Relaxed structures: AuScGa2

In AuScGa2, every Sc atom was replaced by Li, Pd or Ag. Each began in the structure of AuScGa2, and the atoms and the lattice relaxed within its symmetry.

AuAgGa2 (Fm-3m), held on the lattice of AuScGa2, relaxed in PBE (VASP):
{"group": "Fm-3m", "cell": {"a": 6.596}, "sites": [["Ag", "4b", 0, 0, 0.5], ["Au", "4a", 0, 0, 0], ["Ga", "8c", 0.25, 0.25, 0.25]]}
